Computed properties of Zr3MoC4 (I4/mmm)

This crystal was built from Ti3MoC4 (I4/mmm) by replacing Ti by Zr.

How was it computed?
Our DFT code relaxed the cell in r2SCAN, with our DFT code's soft PAW datasets, plane waves to 500 eV, Gaussian smearing of 0.1 eV. A copy was also relaxed with the hybrid HSE06 (our DFT code) and PBEsol (our DFT code).

Computing times, on virtual CPUs of a shared AMD EPYC server
Method | k-points | One run
r2SCAN (our DFT code) | 11×11×11 | 69 s on 1 CPU
r2SCAN (VASP) | 11×11×11 | not given
PBEsol (our DFT code) | 11×11×11 | 42 s on 1 CPU
TASK (VASP) | 11×11×11 | not given
r2SCAN+SOC (our DFT code) | 11×11×11 | 82 s on 2 CPUs
HSE06 (our DFT code) | 9×9×9 | 77 s on 8 CPUs
HISS (our DFT code) | 9×9×9 | 57 s on 8 CPUs
RPA@r2SCAN (VASP) | n/a | not given
One run is the wall time to compute the 8-atom cell from scratch, at fixed geometry with those k-points, plus any analysis of its bands, orbitals and charges, which differs between methods. The RPA's time for a cell covers about twenty starts of its program, on the primitive cell and several k-meshes, which count as one run.

The formation energy's elemental references include diamond-cubic C. HSE06 tends to make a metal's bands too wide and its moments too large, so a GGA is often nearer to measurement. The density of states is a broadened average over interpolated bands, and can be 20% or more from the value at the Fermi level itself.

Where are the atoms?
The crystal is tetragonal (I4/mmm). Its primitive cell in POSCAR format:
Zr3MoC4
1.0
-2.3045 2.3045 4.6172
2.3045 -2.3045 4.6172
2.3045 2.3045 -4.6172
C Zr Mo
4 3 1
Direct
0.5 0 0.5
0 0.5 0.5
0.2518 0.2518 0
0.7482 0.7482 0
0 0 0
0.75 0.25 0.5
0.25 0.75 0.5
0.5 0.5 0

What is known of its stability?
At 0 K, PBEsol finds no imaginary vibration at the zone centre. The RPA's numerical error is about 5 meV per atom in a crystal with a clear gap and 15 in one without, or at times three times that, so it doesn't resolve smaller differences. In RPA@r2SCAN (VASP), at the r2SCAN geometry, this crystal's formation energy from the elements is −0.717 eV/atom.

What does the calculation predict?
Formation energy (eV/atom): r2SCAN gives −0.759, HSE06 gives −0.694, PBEsol gives −0.674
Volume per atom (Å³): r2SCAN gives 12.26, HSE06 gives 12.04, PBEsol gives 11.95
Bulk modulus (GPa): PBEsol gives 263
Density of states at E_F (states/eV per atom): r2SCAN gives 0.35, HSE06 gives 0.28, PBEsol gives 0.36
Shear modulus (GPa): PBEsol gives 184
Debye temperature from elasticity (K): PBEsol gives 725

It has no band gap in r2SCAN, and the states at the Fermi level are mainly Mo d, C p and Zr d. It has none in HSE06 or HISS either.